Relaxed structures: MgTiO3

The amount of P in MgTiO3 was varied, by putting it in place of one O atom in cells of 20 and 10 atoms. In each cell the atoms and the lattice relaxed.

P substituting for O in MgTiO3 (R-3), 8.33% P, spin-polarized, relaxed in r2SCAN (VASP):
20
Lattice="2.5693 -4.4345 -0.2399 2.5953 4.4498 -0.0081 -0.4452 3.205 9.8636" pbc="T T T"
Mg 2.207 -1.29 0.455
O 1.407 0.354 1.33
O 3.888 1.551 1.297
O 1.595 3.027 1.393
Ti 2.346 4.574 2.213
Ti 2.347 1.58 2.769
O 3.394 0.18 3.448
O 3.095 3.128 3.542
O 0.68 1.387 3.606
Mg 2.423 -1.414 4.385
Mg 2.488 4.467 5.137
O 4.276 1.672 5.837
O 1.762 -0.061 5.888
O 1.46 2.872 5.988
Ti 2.64 1.476 6.602
Ti 0.106 3.041 7.546
O 3.116 0.24 8.057
P 3.074 3.12 8.367
O 0.443 1.786 8.797
Mg 1.877 4.948 9.739

P substituting for O in MgTiO3 (R-3), 8.33% P, spin-polarized, relaxed in PBEsol (Quantum ESPRESSO):
20
Lattice="2.5544 -4.4235 -0.2482 2.5832 4.4402 -0.0039 -0.4488 3.2108 9.8853" pbc="T T T"
Mg 2.189 -1.276 0.46
O 1.39 0.37 1.341
O 3.863 1.546 1.305
O 1.591 3.034 1.414
Ti 2.332 4.569 2.226
Ti 2.335 1.586 2.777
O 3.38 0.197 3.451
O 3.073 3.124 3.549
O 0.684 1.383 3.613
Mg 2.411 -1.405 4.373
Mg 2.479 4.462 5.156
O 1.767 -0.055 5.895
O 4.259 1.682 5.851
O 1.451 2.859 6
Ti 2.632 1.474 6.604
Ti 0.123 3.039 7.547
O 3.087 0.242 8.053
P 3.037 3.112 8.377
O 0.405 1.809 8.823
Mg 1.843 4.946 9.765

P substituting for O in MgTiO3 (R-3), 16.7% P, spin-polarized, relaxed in r2SCAN (VASP):
10
Lattice="2.6571 -4.5158 -0.494 2.695 4.5376 -0.0264 -3.143 1.7436 5.4573" pbc="T T T"
Mg 2.415 -1.429 0.271
O 1.431 -3.102 1.067
O 1.643 0.256 1.148
O 1.757 2.984 1.21
Ti 0.023 -0.016 1.976
Ti 2.704 1.568 2.586
O 0.586 -1.335 3.302
P 0.568 1.622 3.742
O 0.555 4.809 4.231
Mg -0.636 3.47 5.153

P substituting for O in MgTiO3 (R-3), 16.7% P, spin-polarized, relaxed in PBEsol (Quantum ESPRESSO):
10
Lattice="2.6492 -4.4994 -0.5013 2.6918 4.5232 -0.0207 -3.1385 1.7444 5.4466" pbc="T T T"
Mg 2.414 -1.422 0.281
O 1.421 -3.1 1.071
O 1.634 0.272 1.152
O 1.764 2.992 1.204
Ti 0.026 -0.016 1.971
Ti 2.697 1.561 2.571
O 0.576 -1.336 3.276
P 0.565 1.619 3.739
O 0.559 4.803 4.224
Mg -0.643 3.468 5.134
